Relaxed structures: InGaAs2

One point defect at a time was put into InGaAs2: Ga vacancy; As-on-Ga antisite; As vacancy (site 2 of 2). The perfect cell has 32 atoms. Its lattice was held, and the atoms relaxed.

InGaAs2 (Pmc21), relaxed in r2SCAN+D3(BJ):
{"group": "Pmc2_1", "cell": {"a": 4.12, "b": 7.17, "c": 6.805}, "sites": [["As", "2a", 0, 0.3483, 0.6402], ["As", "2b", 0.5, 0.1795, 0.1121], ["Ga", "2a", 0, 0.3381, 0.0011], ["In", "2b", 0.5, 0.1709, 0.4986]]}

A neutral Ga vacancy in InGaAs2 (Pmc21), 32-atom cell, relaxed in r2SCAN:
31
Lattice="0 7.2055 6.8369 0 -7.2055 6.8369 8.2823 0 6.8369" pbc="T T T"
As 0 2.494 2.474
Ga 0 -2.542 3.411
In 2.084 1.229 3.51
As 0 -2.485 5.898
As 4.119 -2.494 5.884
As 0 4.409 5.909
As 1.978 1.446 6.135
In 6.287 -1.312 6.824
In 2.064 -1.121 6.839
Ga 4.147 2.408 6.811
Ga 0 -4.76 6.853
As 0 2.523 9.033
As 4.145 -4.709 9.298
As 4.137 2.497 9.298
As 2.065 -1.28 9.498
As 6.235 -1.298 9.488
As 2.047 5.908 9.488
Ga 4.153 -2.434 10.239
In 1.972 1.285 10.238
Ga 4.13 4.772 10.239
Ga 0 -2.446 10.298
In 6.198 1.229 10.347
As 4.163 -2.494 12.721
As 6.246 -5.947 12.894
As 2.036 1.258 12.894
As 6.304 1.446 12.972
Ga 4.136 2.408 13.648
In 1.995 -1.312 13.661
In 6.219 -1.121 13.676
As 6.218 -1.28 16.335
In 6.31 1.285 17.075

A neutral Ga vacancy in InGaAs2 (Pmc21), 32-atom cell, relaxed in PBEsol:
31
Lattice="0 7.188 6.8214 0 -7.188 6.8214 8.262 0 6.8214" pbc="T T T"
As 0 2.484 2.473
Ga 0 -2.551 3.389
In 2.072 1.223 3.527
As 0 -2.478 5.876
As 4.111 -2.478 5.875
As 0 4.302 5.944
As 1.903 1.485 6.155
Ga 0 -4.75 6.835
In 6.294 -1.311 6.798
In 2.053 -1.1 6.819
Ga 4.123 2.4 6.787
As 0 2.519 8.928
As 4.127 -4.706 9.28
As 4.135 2.482 9.28
As 2.049 -1.279 9.478
As 6.223 -1.291 9.463
As 2.039 5.897 9.463
Ga 4.144 -2.427 10.213
In 1.954 1.288 10.198
Ga 4.118 4.761 10.213
Ga 0 -2.451 10.311
In 6.19 1.223 10.349
As 4.151 -2.478 12.696
As 6.229 -5.935 12.853
As 2.033 1.253 12.853
As 6.358 1.485 12.977
In 1.968 -1.311 13.62
In 6.209 -1.1 13.641
Ga 4.139 2.4 13.608
As 6.213 -1.279 16.299
In 6.308 1.288 17.019

A neutral Ga vacancy in InGaAs2 (Pmc21), 32-atom cell, relaxed in r2SCAN+D3(BJ):
31
Lattice="0 7.1705 6.8047 0 -7.1705 6.8047 8.2394 0 6.8047" pbc="T T T"
As 0 2.48 2.46
Ga 0 -2.534 3.391
In 2.07 1.221 3.501
As 0 -2.474 5.866
As 4.094 -2.478 5.857
As 0 4.354 5.889
As 1.944 1.459 6.117
Ga 0 -4.738 6.819
In 6.261 -1.31 6.789
In 2.048 -1.105 6.807
Ga 4.123 2.396 6.777
As 0 2.512 8.964
As 4.121 -4.688 9.255
As 4.118 2.482 9.255
As 6.204 -1.291 9.443
As 2.035 5.879 9.443
As 2.051 -1.275 9.455
Ga 4.131 -2.422 10.19
In 1.957 1.28 10.186
Ga 4.108 4.749 10.19
Ga 0 -2.439 10.256
In 6.169 1.221 10.306
As 4.145 -2.478 12.662
As 6.213 -5.922 12.831
As 2.027 1.249 12.831
As 6.296 1.459 12.922
In 1.979 -1.31 13.594
In 6.191 -1.105 13.612
Ga 4.117 2.396 13.582
As 6.188 -1.275 16.259
In 6.282 1.28 16.991

A neutral As-on-Ga antisite in InGaAs2 (Pmc21), 32-atom cell, relaxed in r2SCAN:
32
Lattice="0 7.2055 6.8369 0 -7.2055 6.8369 8.2823 0 6.8369" pbc="T T T"
As 0 2.494 2.483
In 2.108 1.231 3.407
Ga 0 -2.392 3.454
As 0 -2.485 5.914
As 4.143 -2.527 5.873
As 0 4.751 5.863
As 2.253 1.244 6.022
Ga 0 -4.763 6.843
As 0 2.388 6.808
Ga 4.216 2.432 6.82
In 2.097 -1.237 6.852
In 6.19 -1.234 6.856
As 4.151 -4.678 9.278
As 4.131 2.527 9.278
As 0 2.547 9.388
As 2.073 -1.287 9.492
As 6.211 -1.292 9.489
As 2.071 5.914 9.489
Ga 0 -2.44 10.228
Ga 4.142 -2.431 10.249
In 6.174 1.231 10.244
Ga 4.141 4.774 10.249
In 2.084 1.235 10.271
As 4.139 -2.527 12.71
As 6.252 -5.916 12.911
As 6.029 1.244 12.859
As 2.03 1.29 12.911
In 2.093 -1.234 13.693
In 6.185 -1.237 13.688
Ga 4.066 2.432 13.657
As 6.209 -1.287 16.329
In 6.198 1.235 17.108

A neutral As-on-Ga antisite in InGaAs2 (Pmc21), 32-atom cell, relaxed in PBEsol:
32
Lattice="0 7.188 6.8214 0 -7.188 6.8214 8.262 0 6.8214" pbc="T T T"
As 0 2.486 2.475
Ga 0 -2.385 3.439
In 2.099 1.228 3.399
As 0 4.746 5.848
As 0 -2.485 5.896
As 4.133 -2.516 5.861
As 2.226 1.242 6.015
Ga 0 -4.758 6.824
In 2.086 -1.239 6.839
In 6.174 -1.23 6.843
As 0 2.388 6.79
Ga 4.2 2.427 6.807
As 4.14 -4.668 9.262
As 4.122 2.52 9.262
As 0 2.535 9.363
As 2.068 -1.284 9.47
As 6.195 -1.286 9.469
As 2.067 5.902 9.469
Ga 0 -2.433 10.201
Ga 4.131 -2.422 10.224
In 2.08 1.229 10.246
In 6.163 1.228 10.221
Ga 4.131 4.766 10.224
As 4.129 -2.516 12.683
As 6.036 1.242 12.836
As 6.23 -5.905 12.878
As 2.032 1.283 12.878
Ga 4.062 2.427 13.628
In 2.088 -1.23 13.664
In 6.176 -1.239 13.66
As 6.194 -1.284 16.292
In 6.182 1.229 17.067

A neutral As-on-Ga antisite in InGaAs2 (Pmc21), 32-atom cell, relaxed in r2SCAN+D3(BJ):
32
Lattice="0 7.1705 6.8047 0 -7.1705 6.8047 8.2394 0 6.8047" pbc="T T T"
As 0 2.482 2.471
Ga 0 -2.378 3.437
In 2.098 1.225 3.393
As 4.12 -2.515 5.844
As 0 4.721 5.837
As 0 -2.473 5.885
As 2.247 1.238 5.995
Ga 0 -4.74 6.812
In 2.086 -1.229 6.821
In 6.158 -1.23 6.824
As 0 2.369 6.773
Ga 4.199 2.42 6.788
As 4.129 -4.653 9.233
As 4.11 2.517 9.233
As 0 2.537 9.338
As 2.062 -1.28 9.449
As 6.179 -1.284 9.445
As 2.06 5.886 9.445
Ga 0 -2.428 10.182
Ga 4.12 -2.417 10.2
In 2.073 1.23 10.221
In 6.142 1.225 10.198
Ga 4.119 4.753 10.2
As 4.119 -2.515 12.649
As 6.223 -5.889 12.848
As 5.993 1.238 12.799
As 2.016 1.281 12.848
In 2.082 -1.23 13.629
In 6.154 -1.229 13.626
Ga 4.04 2.42 13.593
As 6.178 -1.28 16.254
In 6.167 1.23 17.026

A neutral As vacancy (site 2 of 2) in InGaAs2 (Pmc21), 32-atom cell, relaxed in r2SCAN:
31
Lattice="0 7.2055 6.8369 0 -7.2055 6.8369 8.2823 0 6.8369" pbc="T T T"
Ga 0 -2.432 3.376
In 1.551 1.376 3.395
As 4.142 -2.489 5.88
As 0 -2.437 5.878
As 0 4.664 5.904
As 2.051 1.332 6.07
Ga 0 -4.792 6.333
In 6.23 -1.277 6.897
In 2.1 -1.194 6.865
Ga 0 2.43 6.936
Ga 4.131 2.48 6.874
As 3.927 -4.737 9.346
As 4.356 2.468 9.346
As 0 2.466 9.392
As 2.035 -1.35 9.502
As 6.226 -1.24 9.531
As 2.056 5.966 9.531
Ga 0 -2.651 10.246
Ga 4.137 -2.437 10.234
In 2.179 1.197 10.239
In 6.731 1.376 10.232
Ga 4.146 4.769 10.234
As 4.14 -2.489 12.717
As 6.168 -5.949 12.915
As 2.114 1.257 12.915
As 6.231 1.332 12.907
In 2.052 -1.277 13.734
In 6.183 -1.194 13.702
Ga 4.152 2.48 13.711
As 6.247 -1.35 16.339
In 6.104 1.197 17.076

A neutral As vacancy (site 2 of 2) in InGaAs2 (Pmc21), 32-atom cell, relaxed in PBEsol:
31
Lattice="0 7.188 6.8214 0 -7.188 6.8214 8.262 0 6.8214" pbc="T T T"
Ga 0 -2.415 3.371
In 1.551 1.408 3.376
As 4.131 -2.483 5.864
As 0 -2.426 5.866
As 0 4.646 5.89
As 2.041 1.326 6.048
Ga 0 -4.786 6.322
In 2.094 -1.191 6.847
In 6.214 -1.279 6.882
Ga 0 2.417 6.927
Ga 4.112 2.47 6.854
As 3.934 -4.729 9.327
As 4.328 2.459 9.327
As 0 2.462 9.38
As 2.022 -1.363 9.479
As 6.216 -1.21 9.511
As 2.046 5.978 9.511
Ga 0 -2.679 10.223
Ga 4.136 -2.425 10.205
In 2.162 1.182 10.228
In 6.711 1.408 10.197
Ga 4.126 4.763 10.205
As 4.131 -2.483 12.685
As 6.145 -5.942 12.894
As 2.117 1.246 12.894
As 6.221 1.326 12.87
In 2.048 -1.279 13.703
In 6.168 -1.191 13.668
Ga 4.15 2.47 13.676
As 6.24 -1.363 16.301
In 6.1 1.182 17.049

A neutral As vacancy (site 2 of 2) in InGaAs2 (Pmc21), 32-atom cell, relaxed in r2SCAN+D3(BJ):
31
Lattice="0 7.1705 6.8047 0 -7.1705 6.8047 8.2394 0 6.8047" pbc="T T T"
Ga 0 -2.419 3.365
In 1.538 1.381 3.367
As 4.119 -2.478 5.851
As 0 -2.424 5.856
As 0 4.639 5.865
As 2.039 1.327 6.033
Ga 0 -4.767 6.327
In 2.09 -1.183 6.834
Ga 4.106 2.466 6.84
In 6.2 -1.275 6.864
Ga 0 2.42 6.903
As 3.908 -4.715 9.302
As 0 2.455 9.348
As 4.331 2.455 9.302
As 2.019 -1.347 9.459
As 6.194 -1.228 9.488
As 2.045 5.942 9.488
Ga 0 -2.667 10.182
Ga 4.116 -2.422 10.184
In 2.166 1.188 10.197
In 6.702 1.381 10.172
Ga 4.123 4.749 10.184
As 4.12 -2.478 12.655
As 6.2 1.327 12.838
As 6.136 -5.921 12.862
As 2.103 1.25 12.862
In 6.149 -1.183 13.639
Ga 4.133 2.466 13.644
In 2.039 -1.275 13.669
As 6.22 -1.347 16.264
In 6.074 1.188 17.002
